Relaxed structures: CoAuSn8

A uniaxial stress strained CoAuSn8 along [100]. Positive strain is tensile. Indices refer to the conventional cell of the ordered crystal (C222). The atoms and the rest of the lattice relaxed, so that the only stress is the imposed one.

CoAuSn8 (C222), relaxed in PBE (CP2K):
{"group": "C222", "cell": {"a": 6.56, "b": 11.626, "c": 6.551}, "sites": [["Au", "2a", 0, 0, 0], ["Co", "2c", 0, 0.5, 0.5], ["Sn", "8l", 0.1533, 0.3729, 0.1816], ["Sn", "8l", 0.1811, 0.1218, 0.6553]]}

CoAuSn8 (C222), -1% uniaxial strain along [100], relaxed in PBEsol (VASP):
{"group": "C222", "cell": {"a": 6.344, "b": 11.352, "c": 6.407}, "sites": [["Au", "2a", 0, 0, 0], ["Co", "2c", 0, 0.5, 0.5], ["Sn", "8l", 0.1522, 0.372, 0.1828], ["Sn", "8l", 0.1803, 0.1225, 0.6555]]}

CoAuSn8 (C222), -1% uniaxial strain along [100], relaxed in PBE (CP2K):
{"group": "C222", "cell": {"a": 6.494, "b": 11.666, "c": 6.567}, "sites": [["Au", "2a", 0, 0, 0], ["Co", "2c", 0, 0.5, 0.5], ["Sn", "8l", 0.154, 0.3726, 0.1825], ["Sn", "8l", 0.1811, 0.1222, 0.6561]]}

CoAuSn8 (C222), -2% uniaxial strain along [100], relaxed in PBEsol (VASP):
{"group": "C222", "cell": {"a": 6.28, "b": 11.396, "c": 6.42}, "sites": [["Au", "2a", 0, 0, 0], ["Co", "2c", 0, 0.5, 0.5], ["Sn", "8l", 0.1531, 0.3718, 0.1836], ["Sn", "8l", 0.1804, 0.1229, 0.6562]]}

CoAuSn8 (C222), -2% uniaxial strain along [100], relaxed in PBE (CP2K):
{"group": "C222", "cell": {"a": 6.428, "b": 11.711, "c": 6.581}, "sites": [["Au", "2a", 0, 0, 0], ["Co", "2c", 0, 0.5, 0.5], ["Sn", "8l", 0.155, 0.3722, 0.1833], ["Sn", "8l", 0.1813, 0.1226, 0.6568]]}

CoAuSn8 (C222), -3% uniaxial strain along [100], relaxed in PBEsol (VASP):
{"group": "C222", "cell": {"a": 6.215, "b": 11.444, "c": 6.433}, "sites": [["Au", "2a", 0, 0, 0], ["Co", "2c", 0, 0.5, 0.5], ["Sn", "8l", 0.154, 0.3715, 0.1843], ["Sn", "8l", 0.1806, 0.1233, 0.6568]]}

CoAuSn8 (C222), -3% uniaxial strain along [100], relaxed in PBE (CP2K):
{"group": "C222", "cell": {"a": 6.363, "b": 11.764, "c": 6.594}, "sites": [["Au", "2a", 0, 0, 0], ["Co", "2c", 0, 0.5, 0.5], ["Sn", "8l", 0.1561, 0.3718, 0.1842], ["Sn", "8l", 0.1816, 0.1231, 0.6577]]}

CoAuSn8 (C222), -3% uniaxial strain along [100], other dimensions held, relaxed in PBEsol (VASP):
{"group": "C222", "cell": {"a": 6.215, "b": 11.315, "c": 6.39}, "sites": [["Au", "2a", 0, 0, 0], ["Co", "2c", 0, 0.5, 0.5], ["Sn", "8l", 0.1526, 0.371, 0.1836], ["Sn", "8l", 0.1794, 0.1235, 0.6565]]}

CoAuSn8 (C222), -3% uniaxial strain along [100], other dimensions held, relaxed in PBE (CP2K):
{"group": "C222", "cell": {"a": 6.363, "b": 11.628, "c": 6.551}, "sites": [["Au", "2a", 0, 0, 0], ["Co", "2c", 0, 0.5, 0.5], ["Sn", "8l", 0.1544, 0.3715, 0.1832], ["Sn", "8l", 0.1802, 0.1232, 0.657]]}
